Relaxed structures: CdMg3O4

One point defect at a time was put into CdMg3O4: O vacancy (site 3 of 4); Cd vacancy. The perfect cell has 32 atoms. Its lattice was held, and the atoms relaxed.

A neutral O vacancy (site 3 of 4) in CdMg3O4 (Pm), 32-atom cell, relaxed in PBEsol (VASP):
31
Lattice="-5.2745 0 5.8344 5.3107 0 5.8689 -5.2926 6.6651 -0.0173" pbc="T T T"
O -1.862 1.664 0.795
Cd -2.597 3.347 1.974
Mg -5.25 3.347 3.904
Mg 0.043 3.318 3.921
O -1.879 0 4.022
O 3.29 0 3.984
Mg 0.084 0 4.084
O -1.945 3.317 4.05
O -4.605 1.665 4.797
Mg -7.896 5.021 4.846
Mg -2.604 5.003 4.847
Mg -2.603 1.644 4.863
O 0.682 1.69 4.933
Mg 2.689 1.662 4.864
O -4.611 4.975 4.915
O -1.844 5.001 6.647
O -1.966 1.585 6.697
Mg -5.203 1.784 6.684
Mg 0.089 4.881 6.701
O -7.259 5.08 6.68
Mg -0.011 1.629 6.836
Mg -5.303 5.036 6.819
Cd -3.097 0 7.816
O 0.534 0 7.822
Cd 2.722 0 7.84
Cd -2.579 3.319 7.825
O 0.479 3.3 7.817
O -4.814 3.365 7.8
Mg 0.003 0 9.742
O -1.926 3.348 9.902
O -4.587 5 10.649

A neutral Cd vacancy in CdMg3O4 (Pm), 32-atom cell, spin-polarized, relaxed in PBEsol (VASP):
31
Lattice="-5.2745 0 5.8344 5.3107 0 5.8689 -5.2926 6.6651 -0.0173" pbc="T T T"
O -2.042 1.81 0.796
O -0.028 0 1.933
Cd -2.629 3.525 1.99
Mg 0.006 0 3.938
Mg -5.271 3.344 3.912
Mg 0.022 3.321 3.929
O -1.969 3.308 4.036
O -1.998 0 4.077
O 3.422 0 4.197
O 0.672 1.655 4.842
Mg 2.656 1.664 4.821
O -4.621 5.01 4.824
Mg -2.636 5.001 4.804
O -4.626 1.69 4.864
Mg -2.64 1.657 4.888
Mg -7.933 5.008 4.871
O -1.821 1.59 6.649
O -2.023 4.855 6.648
O -7.114 5.075 6.632
Mg -5.329 1.71 6.737
Mg 0.138 1.631 6.799
Mg -5.155 5.034 6.782
Mg -0.037 4.955 6.754
O 0.699 0 7.833
Cd 2.919 0 7.824
Cd -2.611 3.141 7.841
O -4.824 3.327 7.799
O 0.469 3.339 7.816
Mg 0.087 0 9.772
O -1.951 3.357 9.887
O -4.607 4.975 10.716
